Relaxed structures: TiSe

In TiSe, one Ti atom in 18 was replaced by Nb, Mo or Pb. All runs used one cell of 36 atoms, in which the atoms and the lattice relaxed.

TiSe (P63/mmc), relaxed in HISS:
{"group": "P6_3/mmc", "cell": {"a": 3.358, "c": 6.755}, "sites": [["Se", "2d", "1/3", "2/3", 0.75], ["Ti", "2a", 0, 0, 0]]}

Nb substituting for Ti in TiSe (P63/mmc), 1 in 18, relaxed in r2SCAN:
{"group": "R-3m", "cell": {"a": 10.28, "c": 20.282}, "sites": [["Nb", "3a", 0, 0, 0], ["Se", "18h", 0.1093, 0.5547, 0.9177], ["Se", "18h", 0.1099, 0.555, 0.5806], ["Se", "18h", 0.1108, 0.2216, 0.5842], ["Ti", "3b", 0, 0, 0.5], ["Ti", "6c", 0, 0, 0.168], ["Ti", "6c", 0, 0, 0.333], ["Ti", "18f", 0, 0.3265, 0], ["Ti", "18g", 0, 0.329, 0.5]]}

Nb substituting for Ti in TiSe (P63/mmc), 1 in 18, relaxed in PBEsol:
{"group": "R-3m", "cell": {"a": 10.072, "c": 20.305}, "sites": [["Nb", "3a", 0, 0, 0], ["Se", "18h", 0.1092, 0.5546, 0.5815], ["Se", "18h", 0.1101, 0.555, 0.9171], ["Se", "18h", 0.1108, 0.2216, 0.5838], ["Ti", "3b", 0, 0, 0.5], ["Ti", "6c", 0, 0, 0.1673], ["Ti", "6c", 0, 0, 0.3331], ["Ti", "18f", 0, 0.3299, 0], ["Ti", "18g", 0, 0.3309, 0.5]]}

Nb substituting for Ti in TiSe (P63/mmc), 1 in 18, relaxed in r2SCAN+rVV10:
{"group": "R-3m", "cell": {"a": 10.223, "c": 20.282}, "sites": [["Nb", "3a", 0, 0, 0], ["Se", "18h", 0.1095, 0.5547, 0.9176], ["Se", "18h", 0.1097, 0.5549, 0.5806], ["Se", "18h", 0.1107, 0.2215, 0.5842], ["Ti", "3b", 0, 0, 0.5], ["Ti", "6c", 0, 0, 0.1679], ["Ti", "6c", 0, 0, 0.3329], ["Ti", "18f", 0, 0.3271, 0], ["Ti", "18g", 0, 0.3292, 0.5]]}

Nb substituting for Ti in TiSe (P63/mmc), 1 in 18, relaxed in HSE06:
{"group": "R-3m", "cell": {"a": 10.108, "c": 20.367}, "sites": [["Nb", "3a", 0, 0, 0], ["Se", "18h", 0.1094, 0.5547, 0.5812], ["Se", "18h", 0.1099, 0.555, 0.9173], ["Se", "18h", 0.1109, 0.2217, 0.5839], ["Ti", "3b", 0, 0, 0.5], ["Ti", "6c", 0, 0, 0.1675], ["Ti", "6c", 0, 0, 0.3332], ["Ti", "18f", 0, 0.3286, 0], ["Ti", "18g", 0, 0.3304, 0.5]]}

Nb substituting for Ti in TiSe (P63/mmc), 1 in 18, relaxed in HISS:
{"group": "R-3m", "cell": {"a": 10.087, "c": 20.277}, "sites": [["Nb", "3a", 0, 0, 0], ["Se", "18h", 0.1095, 0.5547, 0.5808], ["Se", "18h", 0.1097, 0.5549, 0.9175], ["Se", "18h", 0.1108, 0.2216, 0.584], ["Ti", "3b", 0, 0, 0.5], ["Ti", "6c", 0, 0, 0.1676], ["Ti", "6c", 0, 0, 0.3331], ["Ti", "18f", 0, 0.3272, 0], ["Ti", "18g", 0, 0.3292, 0.5]]}

Mo substituting for Ti in TiSe (P63/mmc), 1 in 18, relaxed in r2SCAN:
{"group": "R-3m", "cell": {"a": 10.284, "c": 20.187}, "sites": [["Mo", "3a", 0, 0, 0], ["Se", "18h", 0.11, 0.555, 0.9175], ["Se", "18h", 0.111, 0.2221, 0.5837], ["Se", "18h", 0.1111, 0.2222, 0.9152], ["Ti", "3b", 0, 0, 0.5], ["Ti", "6c", 0, 0, 0.1674], ["Ti", "6c", 0, 0, 0.3336], ["Ti", "18f", 0, 0.328, 0], ["Ti", "18g", 0, 0.3327, 0.5]]}

Mo substituting for Ti in TiSe (P63/mmc), 1 in 18, relaxed in PBEsol:
{"group": "R-3m", "cell": {"a": 10.071, "c": 20.225}, "sites": [["Mo", "3a", 0, 0, 0], ["Se", "18h", 0.1101, 0.5551, 0.9172], ["Se", "18h", 0.1107, 0.5554, 0.5821], ["Se", "18h", 0.111, 0.2219, 0.5837], ["Ti", "3b", 0, 0, 0.5], ["Ti", "6c", 0, 0, 0.1672], ["Ti", "6c", 0, 0, 0.3335], ["Ti", "18f", 0, 0.3294, 0], ["Ti", "18g", 0, 0.3328, 0.5]]}

Mo substituting for Ti in TiSe (P63/mmc), 1 in 18, relaxed in r2SCAN+rVV10:
{"group": "R-3m", "cell": {"a": 10.224, "c": 20.189}, "sites": [["Mo", "3a", 0, 0, 0], ["Se", "18h", 0.1102, 0.5551, 0.9173], ["Se", "18h", 0.1108, 0.5554, 0.582], ["Se", "18h", 0.111, 0.2219, 0.5837], ["Ti", "3b", 0, 0, 0.5], ["Ti", "6c", 0, 0, 0.1672], ["Ti", "6c", 0, 0, 0.3335], ["Ti", "18f", 0, 0.3288, 0], ["Ti", "18g", 0, 0.3327, 0.5]]}

Mo substituting for Ti in TiSe (P63/mmc), 1 in 18, relaxed in HSE06:
{"group": "R-3m", "cell": {"a": 10.112, "c": 20.266}, "sites": [["Mo", "3a", 0, 0, 0], ["Se", "18h", 0.1101, 0.555, 0.9174], ["Se", "18h", 0.1109, 0.5555, 0.5821], ["Se", "18h", 0.111, 0.222, 0.5838], ["Ti", "3b", 0, 0, 0.5], ["Ti", "6c", 0, 0, 0.1673], ["Ti", "6c", 0, 0, 0.3336], ["Ti", "18f", 0, 0.3284, 0], ["Ti", "18g", 0, 0.3323, 0.5]]}

Mo substituting for Ti in TiSe (P63/mmc), 1 in 18, relaxed in HISS:
{"group": "R-3m", "cell": {"a": 10.102, "c": 20.154}, "sites": [["Mo", "3a", 0, 0, 0], ["Se", "18h", 0.1099, 0.555, 0.9176], ["Se", "18h", 0.1107, 0.5554, 0.5817], ["Se", "18h", 0.1109, 0.2217, 0.584], ["Ti", "3b", 0, 0, 0.5], ["Ti", "6c", 0, 0, 0.1672], ["Ti", "6c", 0, 0, 0.3336], ["Ti", "18f", 0, 0.3268, 0], ["Ti", "18g", 0, 0.33, 0.5]]}

Pb substituting for Ti in TiSe (P63/mmc), 1 in 18, relaxed in r2SCAN:
{"group": "R-3m", "cell": {"a": 10.479, "c": 20.435}, "sites": [["Pb", "3a", 0, 0, 0], ["Se", "18h", 0.0935, 0.5467, 0.5757], ["Se", "18h", 0.1087, 0.2173, 0.5873], ["Se", "18h", 0.1109, 0.2219, 0.246], ["Ti", "3b", 0, 0, 0.5], ["Ti", "6c", 0, 0, 0.164], ["Ti", "6c", 0, 0, 0.3284], ["Ti", "18f", 0, 0.358, 0], ["Ti", "18g", 0, 0.3169, 0.5]]}

Pb substituting for Ti in TiSe (P63/mmc), 1 in 18, relaxed in PBEsol:
{"group": "R-3m", "cell": {"a": 10.209, "c": 20.504}, "sites": [["Pb", "3a", 0, 0, 0], ["Se", "18h", 0.096, 0.548, 0.5737], ["Se", "18h", 0.1085, 0.5542, 0.9159], ["Se", "18h", 0.1093, 0.2186, 0.5869], ["Ti", "3b", 0, 0, 0.5], ["Ti", "6c", 0, 0, 0.1666], ["Ti", "6c", 0, 0, 0.3298], ["Ti", "18f", 0, 0.3395, 0], ["Ti", "18g", 0, 0.3169, 0.5]]}

Pb substituting for Ti in TiSe (P63/mmc), 1 in 18, relaxed in r2SCAN+rVV10:
{"group": "R-3m", "cell": {"a": 10.403, "c": 20.438}, "sites": [["Pb", "3a", 0, 0, 0], ["Se", "18h", 0.094, 0.547, 0.5756], ["Se", "18h", 0.1089, 0.2177, 0.5871], ["Se", "18h", 0.1109, 0.5555, 0.9133], ["Ti", "3b", 0, 0, 0.5], ["Ti", "6c", 0, 0, 0.1644], ["Ti", "6c", 0, 0, 0.3289], ["Ti", "18f", 0, 0.3537, 0], ["Ti", "18g", 0, 0.3174, 0.5]]}

Pb substituting for Ti in TiSe (P63/mmc), 1 in 18, relaxed in HSE06:
{"group": "R-3m", "cell": {"a": 10.337, "c": 20.548}, "sites": [["Pb", "3a", 0, 0, 0], ["Se", "18h", 0.0933, 0.5466, 0.575], ["Se", "18h", 0.1083, 0.2166, 0.5875], ["Se", "18h", 0.1105, 0.221, 0.2454], ["Ti", "3b", 0, 0, 0.5], ["Ti", "6c", 0, 0, 0.1636], ["Ti", "6c", 0, 0, 0.3277], ["Ti", "18f", 0, 0.3627, 0], ["Ti", "18g", 0, 0.3142, 0.5]]}

Pb substituting for Ti in TiSe (P63/mmc), 1 in 18, relaxed in HISS (doubtful: the cells may differ in a second way, such as a distortion that only some of them made, so their differences needn't come from the stated change):
{"group": "R-3m", "cell": {"a": 10.373, "c": 20.424}, "sites": [["Pb", "3a", 0, 0, 0], ["Se", "18h", 0.0935, 0.5467, 0.5745], ["Se", "18h", 0.1079, 0.2157, 0.5881], ["Se", "18h", 0.1099, 0.2198, 0.2439], ["Ti", "3b", 0, 0, 0.5], ["Ti", "6c", 0, 0, 0.163], ["Ti", "6c", 0, 0, 0.3268], ["Ti", "18f", 0, 0.3693, 0], ["Ti", "18g", 0, 0.311, 0.5]]}
